Relaxed structures: BiSeI

In BiSeI, one Bi atom in 8 was replaced by Sb or Pb. All runs used one cell of 24 atoms, in which the atoms and the lattice relaxed.

Sb substituting for Bi in BiSeI (Pnma), 1 in 8, relaxed in PBE (GPAW):
24
Lattice="0 -8.4868 0 8.8304 0 -0.0013 -0.0019 4.2434 12.041" pbc="T T T"
Se 1.547 -7.485 0.326
Se 1.547 -3.123 0.326
Bi 7.892 -7.429 1.497
Bi 7.892 -3.179 1.497
I 4.796 -5.304 2.414
I 4.817 -1.061 2.411
I 0.396 -5.304 3.528
I 0.358 -1.061 3.595
Bi 3.535 -3.178 4.537
Bi 3.535 1.057 4.537
Se 6.024 -3.191 5.674
Se 6.024 1.069 5.674
Se 2.835 -5.304 6.366
Se 2.866 -1.061 6.379
Bi 5.325 -5.304 7.527
Bi 5.37 -1.061 7.533
I 8.436 -3.178 8.485
I 8.436 1.057 8.485
I 4.047 -3.167 9.593
I 4.047 1.045 9.593
Bi 0.879 -1.061 10.512
Sb 0.855 3.183 10.636
Se 7.235 -1.061 11.693
Se 7.25 3.183 11.657

Pb substituting for Bi in BiSeI (Pnma), 1 in 8, spin-polarized, relaxed in PBE (GPAW):
24
Lattice="0 -8.48 0 8.7816 0 -0.0405 -0.0562 4.24 12.247" pbc="T T T"
Se 1.605 -7.374 0.352
Se 1.605 -3.226 0.352
Bi 7.871 -7.426 1.418
Bi 7.871 -3.174 1.418
I 4.809 -5.3 2.529
I 4.746 -1.06 2.561
I 0.385 -1.06 3.549
I 0.443 -5.3 3.589
Bi 3.465 -3.186 4.625
Bi 3.465 1.066 4.625
Se 5.961 -3.188 5.779
Se 5.961 1.068 5.779
Se 2.779 -5.3 6.476
Se 2.773 -1.06 6.455
Bi 5.272 -5.3 7.619
Bi 5.262 -1.06 7.63
I 8.368 -3.158 8.543
I 8.368 1.038 8.543
I 3.969 -3.164 9.705
I 3.969 1.044 9.705
Pb 0.77 3.18 10.716
Bi 0.854 -1.06 10.767
Se 7.118 -1.06 11.82
Se 7.016 3.18 11.92
